Computed properties of BaSrMg10Ni4 (C2/m)

This crystal was modelled from BaMg5Au2 (Immm) by replacing Au by Ni, then replacing 50% of the Ba by Sr in an ordered pattern.

VASP relaxed the cell in r2SCAN, with PBE PAW potentials (Mg, Ni, Sr_sv, Ba_sv_GW), a 520 eV cutoff, Gaussian smearing of 0.1 eV. A copy was also relaxed with the machine-learned potential PET-OMat-S.

Computing times, on virtual CPUs of a shared Intel Xeon server
Method | k-points | One run
r2SCAN (VASP) | 5×5×4 | 4.3 min on 16 CPUs
SCAN+rVV10 (VASP) | 5×5×4 | 9.7 min on 8 CPUs
PET-OMat-S | n/a | under 1 s on 1 CPU
One run is the wall time to compute the 16-atom cell from scratch, at fixed geometry with those k-points, plus any analysis of its bands, orbitals and charges, which differs between methods.

The properties listed below are for a state with no moment on Ni. The density of states is a broadened average over interpolated bands, and can be 20% or more from the value at the Fermi level itself.

Property | r2SCAN | PET-OMat-S
Formation energy (eV/atom) | −0.049 | −0.095
Volume per atom (Å³) | 22.03 | 22.24
Bulk modulus (GPa) | n/a | 40
Density of states within 0.4 eV of E_F (states/eV per atom) | 0.56 | n/a

It has no band gap in r2SCAN.

At 0 K, PET-OMat-S finds no imaginary vibration in a supercell of 64 atoms.

Monoclinic, C2/m (No. 12), with a = 9.093 Å, b = 10.298 Å, c = 8.512 Å, β = 117.8°
Mg 4i (0.499, 0, 0.247), 8j (0.183, 0.3300, 0.091), 8j (0.317, 0.1667, 0.407)
Sr 2a (0, 0, 0)
Ba 2c (0, 0, 1/2)
Ni 8j (0.002, 0.2540, 0.250)